Relaxed structures: ZrN

One point defect at a time was put into ZrN: N vacancy; Zr vacancy. The perfect cell has 54 atoms. Its lattice was held, and the atoms relaxed.

A neutral N vacancy in ZrN (Fm-3m), 54-atom cell, relaxed in r2SCAN:
{"group": "Fm-3m", "cell": {"a": 13.759}, "sites": [["N", "24e", 0, 0, 0.3343], ["N", "32f", 0.1675, 0.1675, 0.3325], ["N", "48h", 0, 0.1679, 0.1679], ["Zr", "4b", 0, 0, 0.5], ["Zr", "24e", 0, 0, 0.1687], ["Zr", "32f", 0.1651, 0.1651, 0.1651], ["Zr", "48i", 0, 0.1669, 0.3331]]}

A neutral Zr vacancy in ZrN (Fm-3m), 54-atom cell, relaxed in r2SCAN:
{"group": "Fm-3m", "cell": {"a": 13.759}, "sites": [["N", "4a", 0, 0, 0], ["N", "24e", 0, 0, 0.3266], ["N", "32f", 0.167, 0.167, 0.333], ["N", "48h", 0, 0.1679, 0.1679], ["Zr", "24e", 0, 0, 0.1623], ["Zr", "32f", 0.1663, 0.1663, 0.1663], ["Zr", "48i", 0, 0.1627, 0.3373]]}
